Relaxed structures: AuAg2GeSe4

In AuAg2GeSe4, one Ag atom in 8 (site 2 of 2) was replaced by Li, Cd or Sb. All runs used one cell of 32 atoms, in which the atoms and the lattice relaxed.

AuAg2GeSe4 (I-4), relaxed in r2SCAN:
{"group": "I-4", "cell": {"a": 5.91, "c": 11.693}, "sites": [["Ag", "2a", 0, 0, 0], ["Ag", "2d", 0, 0.5, 0.75], ["Au", "2b", 0, 0, 0.5], ["Ge", "2c", 0, 0.5, 0.25], ["Se", "8g", 0.2299, 0.264, 0.3695]]}

AuAg2GeSe4 (I-4), relaxed in PBEsol:
{"group": "I-4", "cell": {"a": 5.831, "c": 11.674}, "sites": [["Ag", "2a", 0, 0, 0], ["Ag", "2d", 0, 0.5, 0.75], ["Au", "2b", 0, 0, 0.5], ["Ge", "2c", 0, 0.5, 0.25], ["Se", "8g", 0.2352, 0.2606, 0.3709]]}

AuAg2GeSe4 (I-4), relaxed in HSE06:
{"group": "I-4", "cell": {"a": 5.923, "c": 11.718}, "sites": [["Ag", "2a", 0, 0, 0], ["Ag", "2d", 0, 0.5, 0.75], ["Au", "2b", 0, 0, 0.5], ["Ge", "2c", 0, 0.5, 0.25], ["Se", "8g", 0.2277, 0.2648, 0.3691]]}

Li substituting for Ag (site 2 of 2) in AuAg2GeSe4 (I-4), 1 in 8, relaxed in r2SCAN:
{"group": "I-4", "cell": {"a": 8.332, "c": 23.368}, "sites": [["Ag", "2a", 0, 0, 0], ["Ag", "2b", 0, 0, 0.5], ["Ag", "2c", 0, 0.5, 0.25], ["Ag", "8g", 0.2473, 0.2485, 0.6235], ["Au", "8g", 0.2441, 0.7479, 0.6286], ["Ge", "4e", 0, 0, 0.2499], ["Ge", "4f", 0, 0.5, 0.0001], ["Li", "2d", 0, 0.5, 0.75], ["Se", "8g", 0.0007, 0.7663, 0.1897], ["Se", "8g", 0.0017, 0.2365, 0.6929], ["Se", "8g", 0.0055, 0.2671, 0.9401], ["Se", "8g", 0.0077, 0.2675, 0.44]]}

Li substituting for Ag (site 2 of 2) in AuAg2GeSe4 (I-4), 1 in 8, relaxed in PBEsol:
{"group": "I-4", "cell": {"a": 8.239, "c": 23.259}, "sites": [["Ag", "2a", 0, 0, 0], ["Ag", "2b", 0, 0, 0.5], ["Ag", "2c", 0, 0.5, 0.25], ["Ag", "8g", 0.2478, 0.249, 0.6245], ["Au", "8g", 0.2451, 0.7482, 0.6272], ["Ge", "4e", 0, 0, 0.2501], ["Ge", "4f", 0, 0.5, 0.0001], ["Li", "2d", 0, 0.5, 0.75], ["Se", "8g", 0.001, 0.2393, 0.6918], ["Se", "8g", 0.001, 0.7623, 0.1891], ["Se", "8g", 0.0033, 0.2628, 0.9394], ["Se", "8g", 0.0051, 0.2632, 0.4393]]}

Li substituting for Ag (site 2 of 2) in AuAg2GeSe4 (I-4), 1 in 8, relaxed in HSE06:
{"group": "I-4", "cell": {"a": 8.35, "c": 23.41}, "sites": [["Ag", "2a", 0, 0, 0], ["Ag", "2b", 0, 0, 0.5], ["Ag", "2c", 0, 0.5, 0.25], ["Ag", "8g", 0.2465, 0.2493, 0.624], ["Au", "8g", 0.2439, 0.7493, 0.6283], ["Ge", "4e", 0, 0, 0.2496], ["Ge", "4f", 0, 0.5, 0.0001], ["Li", "2d", 0, 0.5, 0.75], ["Se", "8g", 0, 0.7641, 0.6934], ["Se", "8g", 0.0019, 0.7674, 0.1898], ["Se", "8g", 0.0062, 0.269, 0.9403], ["Se", "8g", 0.0071, 0.2692, 0.4402]]}

Cd substituting for Ag (site 2 of 2) in AuAg2GeSe4 (I-4), 1 in 8, relaxed in r2SCAN:
{"group": "I-4", "cell": {"a": 8.338, "c": 23.628}, "sites": [["Ag", "2a", 0, 0, 0], ["Ag", "2b", 0, 0, 0.5], ["Ag", "2c", 0, 0.5, 0.25], ["Ag", "8g", 0.2361, 0.2419, 0.6337], ["Au", "8g", 0.2059, 0.7576, 0.1089], ["Cd", "2d", 0, 0.5, 0.75], ["Ge", "4e", 0, 0, 0.2481], ["Ge", "4f", 0, 0.5, 0.5017], ["Se", "8g", 0.0042, 0.765, 0.1892], ["Se", "8g", 0.0058, 0.7324, 0.4416], ["Se", "8g", 0.0179, 0.7333, 0.9395], ["Se", "8g", 0.0281, 0.7747, 0.6902]]}

Cd substituting for Ag (site 2 of 2) in AuAg2GeSe4 (I-4), 1 in 8, relaxed in PBEsol:
{"group": "I-4", "cell": {"a": 8.27, "c": 23.411}, "sites": [["Ag", "2a", 0, 0, 0], ["Ag", "2b", 0, 0, 0.5], ["Ag", "2c", 0, 0.5, 0.25], ["Ag", "8g", 0.2491, 0.7494, 0.3757], ["Au", "8g", 0.242, 0.7539, 0.1232], ["Cd", "2d", 0, 0.5, 0.75], ["Ge", "4e", 0, 0, 0.2483], ["Ge", "4f", 0, 0.5, 0.0003], ["Se", "8g", 0.0001, 0.7371, 0.9401], ["Se", "8g", 0.0004, 0.7617, 0.1894], ["Se", "8g", 0.003, 0.2629, 0.4399], ["Se", "8g", 0.0048, 0.769, 0.6877]]}

Cd substituting for Ag (site 2 of 2) in AuAg2GeSe4 (I-4), 1 in 8, relaxed in HSE06:
{"group": "I-4", "cell": {"a": 8.365, "c": 23.702}, "sites": [["Ag", "2a", 0, 0, 0], ["Ag", "2b", 0, 0, 0.5], ["Ag", "2c", 0, 0.5, 0.25], ["Ag", "8g", 0.2422, 0.2469, 0.6289], ["Au", "8g", 0.2185, 0.7517, 0.1162], ["Cd", "2d", 0, 0.5, 0.75], ["Ge", "4e", 0, 0, 0.2497], ["Ge", "4f", 0, 0.5, 0.5013], ["Se", "8g", 0.0016, 0.7686, 0.1908], ["Se", "8g", 0.0018, 0.7313, 0.442], ["Se", "8g", 0.0057, 0.7324, 0.94], ["Se", "8g", 0.019, 0.7732, 0.6894]]}

Sb substituting for Ag (site 2 of 2) in AuAg2GeSe4 (I-4), 1 in 8, relaxed in r2SCAN:
{"group": "I-4", "cell": {"a": 8.357, "c": 23.599}, "sites": [["Ag", "2a", 0, 0, 0], ["Ag", "2b", 0, 0, 0.5], ["Ag", "2c", 0, 0.5, 0.25], ["Ag", "8g", 0.2412, 0.7455, 0.3493], ["Au", "8g", 0.2418, 0.7538, 0.0789], ["Ge", "4e", 0, 0, 0.2437], ["Ge", "4f", 0, 0.5, 0.501], ["Sb", "2d", 0, 0.5, 0.75], ["Se", "8g", 0.031, 0.7279, 0.4392], ["Se", "8g", 0.0313, 0.7806, 0.6883], ["Se", "8g", 0.0369, 0.769, 0.1886], ["Se", "8g", 0.0379, 0.7283, 0.9382]]}

Sb substituting for Ag (site 2 of 2) in AuAg2GeSe4 (I-4), 1 in 8, relaxed in PBEsol:
{"group": "I-4", "cell": {"a": 8.236, "c": 23.149}, "sites": [["Ag", "2a", 0, 0, 0], ["Ag", "2b", 0, 0, 0.5], ["Ag", "2c", 0, 0.5, 0.25], ["Ag", "8g", 0.2443, 0.753, 0.3486], ["Au", "8g", 0.2359, 0.7558, 0.0844], ["Ge", "4e", 0, 0, 0.2429], ["Ge", "4f", 0, 0.5, 0.5008], ["Sb", "2d", 0, 0.5, 0.75], ["Se", "8g", 0.0318, 0.7335, 0.4381], ["Se", "8g", 0.0351, 0.7627, 0.1858], ["Se", "8g", 0.0407, 0.7818, 0.6864], ["Se", "8g", 0.0417, 0.7337, 0.9375]]}

Sb substituting for Ag (site 2 of 2) in AuAg2GeSe4 (I-4), 1 in 8, relaxed in HSE06:
{"group": "I-4", "cell": {"a": 8.328, "c": 24.352}, "sites": [["Ag", "2a", 0, 0, 0], ["Ag", "2b", 0, 0, 0.5], ["Ag", "2c", 0, 0.5, 0.25], ["Ag", "8g", 0.2431, 0.2547, 0.1462], ["Au", "8g", 0.2472, 0.2501, 0.924], ["Ge", "4e", 0, 0, 0.2408], ["Ge", "4f", 0, 0.5, 0.0014], ["Sb", "2d", 0, 0.5, 0.75], ["Se", "8g", 0.0249, 0.7682, 0.6921], ["Se", "8g", 0.0326, 0.7291, 0.4393], ["Se", "8g", 0.0356, 0.7692, 0.1896], ["Se", "8g", 0.0371, 0.725, 0.9415]]}
